Relaxed structures: InAlB2N4

In InAlB2N4, every Al atom was replaced by Sc or Ga. Each began in the structure of InAlB2N4, and the atoms and the lattice relaxed within its symmetry.

InAlB2N4 (P3m1), unstable to distortion according to a learned potential, relaxed in HSE06 (VASP):
{"group": "P3m1", "cell": {"a": 2.928, "c": 9.874}, "sites": [["Al", "1a", 0, 0, 0.2215], ["B", "1a", 0, 0, 0.7882], ["B", "1c", "2/3", "1/3", 0.9984], ["In", "1c", "2/3", "1/3", 0.5194], ["N", "1a", 0, 0, 0.4048], ["N", "1a", 0, 0, 0.9424], ["N", "1c", "2/3", "1/3", 0.1495], ["N", "1c", "2/3", "1/3", 0.7358]]}

InAlB2N4 (P3m1), unstable to distortion according to a learned potential, relaxed in PBEsol (VASP):
{"group": "P3m1", "cell": {"a": 2.925, "c": 9.929}, "sites": [["Al", "1a", 0, 0, 0.2216], ["B", "1a", 0, 0, 0.788], ["B", "1c", "2/3", "1/3", 0.9979], ["In", "1c", "2/3", "1/3", 0.5206], ["N", "1a", 0, 0, 0.4045], ["N", "1a", 0, 0, 0.9421], ["N", "1c", "2/3", "1/3", 0.1485], ["N", "1c", "2/3", "1/3", 0.7368]]}

InAlB2N4 (P3m1), unstable to distortion according to a learned potential, relaxed in r2SCAN (VASP):
{"group": "P3m1", "cell": {"a": 2.939, "c": 9.913}, "sites": [["Al", "1a", 0, 0, 0.2213], ["B", "1a", 0, 0, 0.7885], ["B", "1c", "2/3", "1/3", 0.9992], ["In", "1c", "2/3", "1/3", 0.5192], ["N", "1a", 0, 0, 0.4038], ["N", "1a", 0, 0, 0.9424], ["N", "1c", "2/3", "1/3", 0.1497], ["N", "1c", "2/3", "1/3", 0.7359]]}

InAlB2N4 (P3m1), unstable to distortion according to a learned potential, relaxed in LDA (our DFT code):
{"group": "P3m1", "cell": {"a": 2.898, "c": 9.859}, "sites": [["Al", "1a", 0, 0, 0.2217], ["B", "1a", 0, 0, 0.7879], ["B", "1c", "2/3", "1/3", 0.9978], ["In", "1c", "2/3", "1/3", 0.5209], ["N", "1a", 0, 0, 0.4044], ["N", "1a", 0, 0, 0.9421], ["N", "1c", "2/3", "1/3", 0.1485], ["N", "1c", "2/3", "1/3", 0.7368]]}

InAlB2N4 (P3m1), unstable to distortion according to a learned potential, relaxed in vdW-DF (SIESTA):
{"group": "P3m1", "cell": {"a": 2.986, "c": 10.091}, "sites": [["Al", "1a", 0, 0, 0.2205], ["B", "1a", 0, 0, 0.7894], ["B", "1c", "2/3", "1/3", 0.9995], ["In", "1c", "2/3", "1/3", 0.5187], ["N", "1a", 0, 0, 0.4022], ["N", "1a", 0, 0, 0.9429], ["N", "1c", "2/3", "1/3", 0.1496], ["N", "1c", "2/3", "1/3", 0.7372]]}

InScB2N4 (P3m1), unstable to distortion according to a learned potential, relaxed in HSE06 (VASP):
{"group": "P3m1", "cell": {"a": 3.029, "c": 10.246}, "sites": [["B", "1a", 0, 0, 0.7887], ["B", "1c", "2/3", "1/3", 0.9895], ["In", "1c", "2/3", "1/3", 0.5294], ["N", "1a", 0, 0, 0.4221], ["N", "1a", 0, 0, 0.9364], ["N", "1c", "2/3", "1/3", 0.1323], ["N", "1c", "2/3", "1/3", 0.7379], ["Sc", "1a", 0, 0, 0.2237]]}

InScB2N4 (P3m1), unstable to distortion according to a learned potential, relaxed in PBEsol (VASP):
{"group": "P3m1", "cell": {"a": 3.012, "c": 10.303}, "sites": [["B", "1a", 0, 0, 0.7884], ["B", "1c", "2/3", "1/3", 0.9891], ["In", "1c", "2/3", "1/3", 0.5305], ["N", "1a", 0, 0, 0.421], ["N", "1a", 0, 0, 0.9362], ["N", "1c", "2/3", "1/3", 0.1315], ["N", "1c", "2/3", "1/3", 0.739], ["Sc", "1a", 0, 0, 0.2243]]}

InScB2N4 (P3m1), unstable to distortion according to a learned potential, relaxed in r2SCAN (VASP):
{"group": "P3m1", "cell": {"a": 3.041, "c": 10.296}, "sites": [["B", "1a", 0, 0, 0.7891], ["B", "1c", "2/3", "1/3", 0.9902], ["In", "1c", "2/3", "1/3", 0.5294], ["N", "1a", 0, 0, 0.4214], ["N", "1a", 0, 0, 0.9361], ["N", "1c", "2/3", "1/3", 0.132], ["N", "1c", "2/3", "1/3", 0.7379], ["Sc", "1a", 0, 0, 0.2239]]}

InScB2N4 (P3m1), unstable to distortion according to a learned potential, relaxed in LDA (our DFT code):
{"group": "P3m1", "cell": {"a": 2.98, "c": 10.232}, "sites": [["B", "1a", 0, 0, 0.7883], ["B", "1c", "2/3", "1/3", 0.989], ["In", "1c", "2/3", "1/3", 0.5308], ["N", "1a", 0, 0, 0.4209], ["N", "1a", 0, 0, 0.9361], ["N", "1c", "2/3", "1/3", 0.1314], ["N", "1c", "2/3", "1/3", 0.7389], ["Sc", "1a", 0, 0, 0.2245]]}

InScB2N4 (P3m1), unstable to distortion according to a learned potential, relaxed in vdW-DF (SIESTA):
{"group": "P3m1", "cell": {"a": 3.091, "c": 10.459}, "sites": [["B", "1a", 0, 0, 0.7902], ["B", "1c", "2/3", "1/3", 0.9915], ["In", "1c", "2/3", "1/3", 0.5285], ["N", "1a", 0, 0, 0.4182], ["N", "1a", 0, 0, 0.9371], ["N", "1c", "2/3", "1/3", 0.1329], ["N", "1c", "2/3", "1/3", 0.739], ["Sc", "1a", 0, 0, 0.2226]]}

InGaB2N4 (P3m1), unstable to distortion according to a learned potential, relaxed in HSE06 (VASP):
{"group": "P3m1", "cell": {"a": 2.951, "c": 9.975}, "sites": [["B", "1a", 0, 0, 0.7879], ["B", "1c", "2/3", "1/3", 0.9954], ["Ga", "1a", 0, 0, 0.2239], ["In", "1c", "2/3", "1/3", 0.5219], ["N", "1a", 0, 0, 0.4103], ["N", "1a", 0, 0, 0.9401], ["N", "1c", "2/3", "1/3", 0.1446], ["N", "1c", "2/3", "1/3", 0.7358]]}

InGaB2N4 (P3m1), unstable to distortion according to a learned potential, relaxed in r2SCAN (VASP):
{"group": "P3m1", "cell": {"a": 2.962, "c": 10.024}, "sites": [["B", "1a", 0, 0, 0.7883], ["B", "1c", "2/3", "1/3", 0.996], ["Ga", "1a", 0, 0, 0.2241], ["In", "1c", "2/3", "1/3", 0.5219], ["N", "1a", 0, 0, 0.4096], ["N", "1a", 0, 0, 0.9399], ["N", "1c", "2/3", "1/3", 0.1443], ["N", "1c", "2/3", "1/3", 0.7358]]}

InGaB2N4 (P3m1), unstable to distortion according to a learned potential, relaxed in LDA (our DFT code):
{"group": "P3m1", "cell": {"a": 2.917, "c": 9.953}, "sites": [["B", "1a", 0, 0, 0.7876], ["B", "1c", "2/3", "1/3", 0.995], ["Ga", "1a", 0, 0, 0.2244], ["In", "1c", "2/3", "1/3", 0.5232], ["N", "1a", 0, 0, 0.4094], ["N", "1a", 0, 0, 0.9399], ["N", "1c", "2/3", "1/3", 0.1438], ["N", "1c", "2/3", "1/3", 0.7367]]}

InGaB2N4 (P3m1), unstable to distortion according to a learned potential, relaxed in vdW-DF (SIESTA):
{"group": "P3m1", "cell": {"a": 3.019, "c": 10.226}, "sites": [["B", "1a", 0, 0, 0.7891], ["B", "1c", "2/3", "1/3", 0.9959], ["Ga", "1a", 0, 0, 0.2234], ["In", "1c", "2/3", "1/3", 0.522], ["N", "1a", 0, 0, 0.4092], ["N", "1a", 0, 0, 0.94], ["N", "1c", "2/3", "1/3", 0.1434], ["N", "1c", "2/3", "1/3", 0.7371]]}

InScB2N4 (P3m1), held on the lattice of InAlB2N4, relaxed in HSE06 (VASP):
{"group": "P3m1", "cell": {"a": 2.928, "c": 9.875}, "sites": [["B", "1a", 0, 0, 0.7869], ["B", "1c", "2/3", "1/3", 0.9868], ["In", "1c", "2/3", "1/3", 0.5318], ["N", "1a", 0, 0, 0.4221], ["N", "1a", 0, 0, 0.9368], ["N", "1c", "2/3", "1/3", 0.1316], ["N", "1c", "2/3", "1/3", 0.7392], ["Sc", "1a", 0, 0, 0.2246]]}

InScB2N4 (P3m1), held on the lattice of InAlB2N4, relaxed in PBEsol (VASP):
{"group": "P3m1", "cell": {"a": 2.925, "c": 9.929}, "sites": [["B", "1a", 0, 0, 0.7866], ["B", "1c", "2/3", "1/3", 0.9866], ["In", "1c", "2/3", "1/3", 0.5326], ["N", "1a", 0, 0, 0.4213], ["N", "1a", 0, 0, 0.9367], ["N", "1c", "2/3", "1/3", 0.1311], ["N", "1c", "2/3", "1/3", 0.7401], ["Sc", "1a", 0, 0, 0.225]]}

InScB2N4 (P3m1), held on the lattice of InAlB2N4, relaxed in r2SCAN (VASP):
{"group": "P3m1", "cell": {"a": 2.939, "c": 9.913}, "sites": [["B", "1a", 0, 0, 0.7872], ["B", "1c", "2/3", "1/3", 0.9874], ["In", "1c", "2/3", "1/3", 0.5318], ["N", "1a", 0, 0, 0.4216], ["N", "1a", 0, 0, 0.9366], ["N", "1c", "2/3", "1/3", 0.1313], ["N", "1c", "2/3", "1/3", 0.7392], ["Sc", "1a", 0, 0, 0.2248]]}

InScB2N4 (P3m1), held on the lattice of InAlB2N4, relaxed in LDA (our DFT code):
{"group": "P3m1", "cell": {"a": 2.898, "c": 9.859}, "sites": [["B", "1a", 0, 0, 0.7866], ["B", "1c", "2/3", "1/3", 0.9867], ["In", "1c", "2/3", "1/3", 0.5327], ["N", "1a", 0, 0, 0.421], ["N", "1a", 0, 0, 0.9368], ["N", "1c", "2/3", "1/3", 0.1312], ["N", "1c", "2/3", "1/3", 0.74], ["Sc", "1a", 0, 0, 0.225]]}

InScB2N4 (P3m1), held on the lattice of InAlB2N4, relaxed in vdW-DF (SIESTA):
{"group": "P3m1", "cell": {"a": 2.986, "c": 10.091}, "sites": [["B", "1a", 0, 0, 0.7881], ["B", "1c", "2/3", "1/3", 0.9885], ["In", "1c", "2/3", "1/3", 0.5314], ["N", "1a", 0, 0, 0.4191], ["N", "1a", 0, 0, 0.9372], ["N", "1c", "2/3", "1/3", 0.1321], ["N", "1c", "2/3", "1/3", 0.74], ["Sc", "1a", 0, 0, 0.2237]]}
